Crystal record: Al3BNP3 (Cm)

The starting structure is that of AlP (F-43m), with 1/4 of the Al replaced by B and 1/4 of the P replaced by N in one ordered arrangement.

Method
The geometry is from HSE06 (our DFT code, 420 eV cutoff) under symmetry constraints. Values from r2SCAN (our DFT code) and the machine-learned potential PET-OMAD-S+D3(BJ) follow a separate relaxation.

Computing times, on virtual CPUs of a shared Intel Xeon server
Method | k-points | One run
HSE06 (our DFT code) | 7×7×4 | 2.2 min on 2 CPUs
HSE06 (VASP) | 4×4×3 | not given
r2SCAN (our DFT code) | 7×7×4 | 1.7 min on 1 CPU
r2SCAN+D4 (our DFT code) | 7×7×4 | 73 s on 1 CPU
HSE12 (VASP) | 4×4×2 | not given
PET-OMAD-S+D3(BJ) | n/a | under 1 s on 1 CPU
One run is the wall time to compute the 8-atom cell from scratch, at fixed geometry with those k-points, plus any analysis of its bands, orbitals and charges, which differs between methods. Semilocal runs correct the energies, forces and stresses of HSE06 (VASP) for a coarse k-mesh, and a single run's time leaves them out.

The formation energy's elemental references include orthorhombic P.

Structure
data_Al3BNP3
_symmetry_space_group_name_H-M 'Cm'
_symmetry_Int_Tables_number 8
_cell_length_a 11.674
_cell_length_b 3.495
_cell_length_c 6.163
_cell_angle_alpha 90
_cell_angle_beta 98.95
_cell_angle_gamma 90
loop_
_atom_site_label
_atom_site_fract_x
_atom_site_fract_y
_atom_site_fract_z
B1 0.4922 0 0.5526
N1 0.4423 0 0.781
Al1 0.9904 0 0.9489
Al2 0.7454 0 0.2624
Al3 0.2759 0 0.7317
P1 0.9468 0 0.3606
P2 0.1902 0 0.0405
P3 0.6668 0 0.5723

Properties
Method | Band gap (eV) | Formation energy (eV/atom) | Volume per atom (Å³) | Bulk modulus (GPa)
HSE06 | 0.91 | −0.479 | 15.52 | n/a
r2SCAN | 0.56 | −0.511 | 15.63 | n/a
PET-OMAD-S+D3(BJ) | n/a | −0.420 | 15.06 | 109

In HSE06 the gap is direct; the valence edge is mainly P p. PBEsol in our DFT code disagrees on the band gap, giving 0.08 eV. LDA in the program GPAW disagrees on the band gap, giving 0.13 eV.

Stability
At 0 K, PBEsol in our DFT code finds no imaginary vibration at the zone centre.